Magnetic moments of EuBi2Nb2O9 (Cmc21)

The starting structure is that of SrBi2Ta2O9 (Cmc21), with Sr replaced by Eu, and Ta replaced by Nb.

Method
VASP relaxed the atoms and the lattice in PBE+U, with PBE PAW potentials (O, Nb_pv, Eu, Bi), a 520 eV cutoff, Gaussian smearing of 0.05 eV, U = 6 eV on Eu f and 4×4×4 k-points along the computed cell's own vectors. The spins are collinear and spin–orbit coupling is left out, so no moment has an orbital part. An atom's moment is the part within a sphere round it, so the atoms' moments needn't add up to the cell's. In a test, a search of spin orders like the one below ended with antiparallel spins for three in four known antiferromagnets, and with parallel ones for seven in eight ferromagnets.

Computing times, on virtual CPUs of a shared Intel Xeon server
Method | k-points | Work | Runs | Total CPU time
PBE+U (VASP) | 4×4×4 | 1 cell of 28 atoms, relaxed | 6 | 23 h
A total includes any relaxation, mostly from another method's geometry, and further runs for band edges, spin states, other properties or references, whose cells and meshes can differ.

The PBE+U formation energy is against the pure elements, each relaxed by the same method. It includes the fitted corrections of Wang et al. (2021) that the Materials Project uses: −0.687 eV for each O. In a test on known compounds, such values lay typically 0.05 eV per atom from measured enthalpies, and over 0.18 in one case of ten. It doesn't show whether the crystal is stable against other compounds.

Results
Property | Method and value
Net spin moment of the 28-atom cell | PBE+U gives 0.00 μB
Formation energy | PBE+U gives −2.681 eV/atom
Volume | PBE+U gives 14.52 Å³ per atom

In PBE+U the state given has antiparallel spins that cancel, and a gap at the computed k-points. Its spins started with sizes of 7 μB on Eu. The crystal was first relaxed from a start with parallel spins, and one other pattern of signs was then tried at that geometry. That lay 1 meV per atom of Eu below the first state, so it was relaxed in its turn and is the one given. The first had parallel spins, with a net moment of 14.00 μB for this cell. So small a difference leaves the true order open. The relaxation kept the symmetry of the atoms and their starting spins. Any distortions of under 0.02 Å were then averaged out.

Structure
The crystal is orthorhombic (Cmc21). Its 28-atom cell in fractional coordinates:
a, b, c = 5.632, 5.679, 13.022 Å; α, β, γ = 90°, 102.49°, 90°
O 0.5549 0.8188 0.1734
O 0.4451 0.3188 0.8266
O 0.6184 0.3188 0.1734
O 0.3816 0.8188 0.8266
O 0.0388 0.7678 0.1294
O 0.9612 0.2678 0.8706
O 0.0906 0.2678 0.1294
O 0.9094 0.7678 0.8706
O 0.232 0.7079 0.5019
O 0.768 0.2079 0.4981
O 0.3102 0.5529 0
O 0.6898 0.0529 0
O 0.3231 0.5456 0.3101
O 0.6769 0.0456 0.6899
O 0.987 0.0456 0.3101
O 0.013 0.5456 0.6899
O 0.7301 0.7079 0.4981
O 0.2699 0.2079 0.5019
Nb 0.831 0.0129 0.1654
Nb 0.3345 0.5129 0.1654
Nb 0.6655 0.0129 0.8346
Nb 0.169 0.5129 0.8346
Eu 0.2471 0 0
Eu 0.7529 0.5 0
Bi 0.4151 0.919 0.4006
Bi 0.5849 0.419 0.5994
Bi 0.9856 0.419 0.4006
Bi 0.0144 0.919 0.5994

Spin moments in μB, in the same order of atoms:
PBE+U: 0.00 0.00 0.00 0.00 0.00 0.00 0.00 0.00 0.00 0.00 0.00 0.00 0.00 0.00 0.00 0.00 0.00 0.00 0.00 0.00 0.00 0.00 6.67 −6.67 0.00 0.00 0.00 0.00